Computed properties of Ti4Ta2C5 (C2/m)

The starting structure is a calculated one, made by putting other elements into a structure from the Materials Project or the Crystallography Open Database and relaxing it with the learned potential PET-OMat.

How was it computed?
r2SCAN: meta-GGA DFT (VASP), gave the structure
HSE06: hybrid DFT (VASP), at the r2SCAN geometry
PBEsol: plane-wave DFT (GPAW), relaxed for itself

Computing times, on virtual CPUs of a shared Intel Xeon server
Method | k-points | One run
r2SCAN (VASP) | 7×7×6 | not given
r2SCAN (GPAW) | 7×7×6 | 4.2 min on 8 CPUs
PBEsol (GPAW) | 7×7×6 | 2.1 min on 6 CPUs
v2-sregTM (VASP) | 7×7×6 | not given
HSE06 (VASP) | 6×6×6 | not given
PBEsol+DMFT (w2dynamics) | 6×8×8 | not given
One run is the wall time to compute the 11-atom cell from scratch, at fixed geometry with those k-points, plus any analysis of its bands, orbitals and charges, which differs between methods. HSE06 (VASP) takes its exact exchange from every second k-point along each axis. DMFT's k-points and times are for primitive cells, which can have fewer atoms, and one run covers its bands and all the iterations of its loop.

The formation energy's elemental references include diamond-cubic C. HSE06 tends to make a metal's bands too wide and its moments too large, so a GGA is often nearer to measurement. The density of states is a broadened average over interpolated bands, and can be 20% or more from the value at the Fermi level itself.

Where are the atoms?
The crystal is monoclinic (C2/m). Its primitive cell in POSCAR format:
Ti4Ta2C5
1.0
2.6896 -4.6631 0.0044
2.6896 4.6631 0.0044
-1.8048 0 5.0338
C Ti Ta
5 4 2
Direct
0 0 0
0.6676 0.3324 0
0.3324 0.6676 0
0.8315 0.1685 0.5
0.1685 0.8315 0.5
0.0615 0.4168 0.2472
0.9385 0.5832 0.7528
0.5832 0.9385 0.7528
0.4168 0.0615 0.2472
0.2362 0.2362 0.7647
0.7638 0.7638 0.2353

What does the calculation predict?
Property | Method and value
Formation energy (eV/atom) | r2SCAN gives −1.009, PBEsol gives −0.906
Volume per atom (Å³) | r2SCAN gives 11.49, PBEsol gives 11.24
Density of states within 0.4 eV of E_F (states/eV per atom) | r2SCAN gives 0.31, HSE06 gives 0.25, PBEsol gives 0.32

It has no band gap in r2SCAN, and the states at the Fermi level are mainly Ti d and Ta d. It has none in HSE06 either. Dynamical mean-field theory (PBEsol+DMFT in w2dynamics; U = 3.7 eV and J = 0.57 eV on Ti d) describes the paramagnet at 600 K. Such results depend on U and J. The paramagnet is a Fermi liquid. It has a mass enhancement of 1.1 and no large unscreened d moment.

What is known of its stability?
At 0 K, the machine-learned potential PET-OMAD-S finds no imaginary vibration at the zone centre.